Relaxed structures: Zr6MnTe2

One point defect at a time was put into Zr6MnTe2: Mn-on-Zr antisite (13-fold site); Mn-on-Te antisite. The perfect cell has 27 atoms. Its lattice was held, and the atoms relaxed.

Zr6MnTe2 (P31m), spin-polarized, relaxed in PBE:
{"group": "P31m", "cell": {"a": 7.82, "c": 3.637}, "sites": [["Mn", "1a", 0, 0, 0.5003], ["Te", "2b", "1/3", "2/3", 0.9999], ["Zr", "3c", 0, 0.2403, 0], ["Zr", "3c", 0, 0.5961, 0.5]]}

A neutral Mn-on-Zr antisite (13-fold site) in Zr6MnTe2 (P31m), 27-atom cell, spin-polarized, relaxed in PBE:
27
Lattice="7.8201 0 3.637 -3.91 6.7724 3.637 -3.91 -6.7724 3.637" pbc="T T T"
Mn 0.008 0 1.799
Zr 1.913 0 3.522
Zr -0.955 -1.614 3.609
Zr -0.955 1.614 3.609
Te -0.022 -4.525 3.68
Te -0.022 4.525 3.68
Zr 1.574 -2.682 5.436
Mn 0.012 0 5.438
Zr 4.617 0 5.433
Zr 1.574 2.682 5.436
Zr -2.384 -3.981 5.463
Zr -3.199 0 5.473
Zr -2.384 3.981 5.463
Te -0.004 -4.512 7.228
Te -0.004 4.512 7.228
Zr 2.955 -5.132 7.272
Te 3.885 -2.243 7.272
Zr -0.967 -1.617 7.306
Zr 1.86 0 7.26
Zr -0.967 1.617 7.306
Te 3.885 2.243 7.272
Zr 2.955 5.132 7.272
Zr -5.902 0 7.398
Zr 1.547 -2.738 9.101
Mn -2.74 0 9.113
Mn -0.003 0 9.132
Zr 1.547 2.738 9.101

A neutral Mn-on-Te antisite in Zr6MnTe2 (P31m), 27-atom cell, spin-polarized, relaxed in PBE:
{"group": "R3", "cell": {"a": 13.545, "c": 10.911}, "sites": [["Mn", "3a", 0, 0, 0.9995], ["Mn", "9b", 0.0017, 0.6678, 0.8338], ["Te", "3a", 0, 0, 0.327], ["Te", "3a", 0, 0, 0.673], ["Te", "9b", 0.0021, 0.3338, 0.3332], ["Zr", "9b", 0.0629, 0.1948, 0.4992], ["Zr", "9b", 0.0652, 0.1975, 0.8408], ["Zr", "9b", 0.0658, 0.197, 0.1599], ["Zr", "9b", 0.1594, 0.7459, 0.3323], ["Zr", "9b", 0.1608, 0.7467, 0.0001], ["Zr", "9b", 0.1633, 0.7449, 0.6675]]}
